Computed properties of Na2LiGa3S3Se3 (P31m)

Na2LiGa3S3Se3 was modelled from LiGaSSe (P3m1; itself made from FeS by substitution) by replacing 66.7% of the Li by Na in an ordered pattern.

Method
We optimised the atoms and lattice with plane-wave PBE in GPAW, keeping the symmetry. We then ran r2SCAN+D4 (VASP) on the result. For comparison we relaxed it with the machine-learned potential MACE-MPA-0.

Computing times, on virtual CPUs of a shared server
Method | k-points | One run
PBE (GPAW) | 4×4×4 | 2.1 min on 2 CPUs
r2SCAN+D4 (VASP) | 4×4×4 | not given
MACE-MPA-0 | n/a | under 1 s on 1 CPU
One run is the wall time to compute the 12-atom cell from scratch, at fixed geometry with those k-points, plus any analysis of its bands, orbitals and charges, which differs between methods.

The formation energy's elemental references include the S8 molecule. In PBE, the conduction edge lies off the points of symmetry and was only roughly located, which at times puts the electron mass 10% or more off.

Properties
Property | PBE | MACE-MPA-0 | r2SCAN+D4
Band gap (eV) | 0.98 | n/a | 1.31
Formation energy (eV/atom) | −0.780 | −0.773 | n/a
Volume per atom (Å³) | 20.07 | 19.98 | n/a
Bulk modulus (GPa) | 44 | 41 | n/a
Harmonic-mean electron mass (m_e) | 0.447 | n/a | 0.449
Shear modulus (GPa) | 21 | 16 | n/a

In PBE the gap is indirect; the valence edge is mainly Se p.

Stability
At 0 K, PBE finds no imaginary vibration at the zone centre. Its PBE energy of mixing from LiGaSSe and NaGaSSe in the P3m1 structure is +10 meV/atom.

Structure
data_Na2LiGa3S3Se3
_symmetry_space_group_name_H-M 'P31m'
_symmetry_Int_Tables_number 157
_cell_length_a 6.43
_cell_length_b 6.43
_cell_length_c 6.725
_cell_angle_alpha 90
_cell_angle_beta 90
_cell_angle_gamma 120
loop_
_atom_site_label
_atom_site_fract_x
_atom_site_fract_y
_atom_site_fract_z
Na1 0.3333 0.6667 0.5076
Li1 0 0 0.5426
S1 0 0.3286 0.7835
Ga1 0.3333 0.6667 0.9903
Ga2 0 0 0.9918
Se1 0 0.6698 0.2064